Relaxed structures: ZnS

In ZnS, every Zn atom was replaced by Mg, Cu, Cd or Hg. Each began in the structure of ZnS, and the atoms and the lattice relaxed within its symmetry.

CuS (P63mc), relaxed in PBE (VASP):
{"group": "P6_3mc", "cell": {"a": 3.649, "c": 12.33}, "sites": [["Cu", "2a", 0, 0, 0.0028], ["Cu", "2b", "1/3", "2/3", 0.2516], ["S", "2a", 0, 0, 0.1854], ["S", "2b", "1/3", "2/3", 0.4352]]}
